Relaxed structures: ScPd2AgGa2

Films of ScPd2AgGa2 were cut with (10-10) or (11-20) faces. Each has the bulk's composition, and bare surfaces. The in-plane lattice was held at the bulk's, and all atoms relaxed.

ScPd2AgGa2 (P-3m1), relaxed in PBEsol:
{"group": "P-3m1", "cell": {"a": 4.378, "c": 5.773}, "sites": [["Ag", "1b", 0, 0, 0.5], ["Ga", "2d", "1/3", "2/3", 0.7397], ["Pd", "2d", "1/3", "2/3", 0.2632], ["Sc", "1a", 0, 0, 0]]}

ScPd2AgGa2 (P-3m1), relaxed in r2SCAN+D3(BJ):
{"group": "P-3m1", "cell": {"a": 4.379, "c": 5.793}, "sites": [["Ag", "1b", 0, 0, 0.5], ["Ga", "2d", "1/3", "2/3", 0.7402], ["Pd", "2d", "1/3", "2/3", 0.2632], ["Sc", "1a", 0, 0, 0]]}

The (10-10) surface of ScPd2AgGa2 (P-3m1), 7.6 Å film, relaxed in r2SCAN:
12
Lattice="4.3982 0 0 0 5.8585 0 0 0 19.3187" pbc="T T F"
Pd 0 0.482 6.473
Ga 0 3.856 6.815
Ag 2.199 2.448 6.966
Sc 2.199 5.435 8.046
Ga 0 1.563 8.633
Pd 0 3.963 9.48
Pd 2.199 1.895 9.839
Ga 2.199 4.295 10.686
Sc 0 0.424 11.272
Ag 0 3.411 12.352
Ga 2.199 2.002 12.504
Pd 2.199 5.377 12.846

The (10-10) surface of ScPd2AgGa2 (P-3m1), 7.6 Å film, relaxed in PBEsol:
12
Lattice="4.3778 0 0 0 5.7732 0 0 0 19.3187" pbc="T T F"
Pd 0 0.784 6.516
Ga 0 3.99 6.666
Ag 2.189 2.67 7.294
Sc 2.189 5.524 7.885
Ga 0 1.442 8.85
Pd 0 3.939 9.289
Pd 2.189 1.834 10.03
Ga 2.189 4.331 10.469
Sc 0 0.25 11.434
Ag 0 3.103 12.025
Ga 2.189 1.783 12.653
Pd 2.189 4.99 12.802

The (10-10) surface of ScPd2AgGa2 (P-3m1), 7.6 Å film, relaxed in r2SCAN+D3(BJ):
12
Lattice="4.3793 0 0 0 5.7919 0 0 0 19.3187" pbc="T T F"
Pd 0 0.51 6.463
Ga 0 3.808 6.775
Ag 2.19 2.426 7.002
Sc 2.19 5.365 8.02
Ga 0 1.512 8.661
Pd 0 3.925 9.451
Pd 2.19 1.867 9.868
Ga 2.19 4.28 10.657
Sc 0 0.427 11.299
Ag 0 3.365 12.316
Ga 2.19 1.984 12.543
Pd 2.19 5.282 12.856

The (11-20) surface of ScPd2AgGa2 (P-3m1), 8.8 Å film, relaxed in r2SCAN:
24
Lattice="5.8585 0 0 0 7.6179 0 0 0 19.5666" pbc="T T F"
Ga 1.778 1.328 6.421
Ga 4.081 6.29 6.421
Pd 4.358 1.234 6.548
Sc 0 3.809 6.509
Pd 1.501 6.384 6.548
Ag 2.929 3.809 6.588
Sc 0 0 8.498
Pd 1.418 2.501 8.731
Ga 4.381 2.581 8.669
Ga 1.477 5.037 8.669
Pd 4.441 5.117 8.731
Ag 2.929 0 8.79
Pd 4.441 1.308 10.835
Ag 2.929 3.809 10.777
Pd 1.418 6.31 10.835
Ga 1.477 1.228 10.897
Ga 4.381 6.39 10.897
Sc 0 3.809 11.069
Ag 2.929 0 12.979
Pd 1.501 2.575 13.019
Pd 4.358 5.043 13.019
Sc 0 0 13.058
Ga 4.081 2.481 13.146
Ga 1.778 5.137 13.146

The (11-20) surface of ScPd2AgGa2 (P-3m1), 8.8 Å film, relaxed in PBEsol:
24
Lattice="5.7732 0 0 0 7.5826 0 0 0 19.5666" pbc="T T F"
Ga 1.755 1.321 6.432
Ga 4.018 6.261 6.432
Pd 4.361 1.225 6.548
Sc 0 3.791 6.528
Pd 1.412 6.358 6.548
Ag 2.887 3.791 6.607
Sc 0 0 8.527
Pd 1.395 2.495 8.738
Ga 4.27 2.561 8.67
Ga 1.503 5.022 8.67
Pd 4.378 5.088 8.738
Ag 2.887 0 8.763
Pd 4.378 1.297 10.829
Ag 2.887 3.791 10.804
Pd 1.395 6.286 10.829
Ga 1.503 1.231 10.897
Ga 4.27 6.352 10.897
Sc 0 3.791 11.039
Sc 0 0 13.039
Ag 2.887 0 12.96
Pd 1.412 2.566 13.018
Pd 4.361 5.016 13.018
Ga 4.018 2.47 13.135
Ga 1.755 5.112 13.135

The (11-20) surface of ScPd2AgGa2 (P-3m1), 8.8 Å film, relaxed in r2SCAN+D3(BJ):
24
Lattice="5.7919 0 0 0 7.5851 0 0 0 19.5666" pbc="T T F"
Ga 1.741 1.334 6.412
Ga 4.051 6.251 6.412
Pd 4.344 1.217 6.535
Sc 0 3.793 6.495
Pd 1.448 6.368 6.535
Ag 2.896 3.793 6.587
Sc 0 0 8.517
Pd 1.418 2.492 8.747
Ga 4.32 2.568 8.66
Ga 1.472 5.017 8.66
Pd 4.374 5.093 8.747
Ag 2.896 0 8.759
Pd 4.374 1.301 10.82
Ag 2.896 3.793 10.808
Pd 1.418 6.284 10.82
Ga 1.472 1.224 10.907
Ga 4.32 6.361 10.907
Sc 0 3.793 11.05
Ag 2.896 0 12.98
Pd 1.448 2.575 13.032
Pd 4.344 5.01 13.032
Sc 0 0 13.071
Ga 4.051 2.458 13.154
Ga 1.741 5.127 13.154
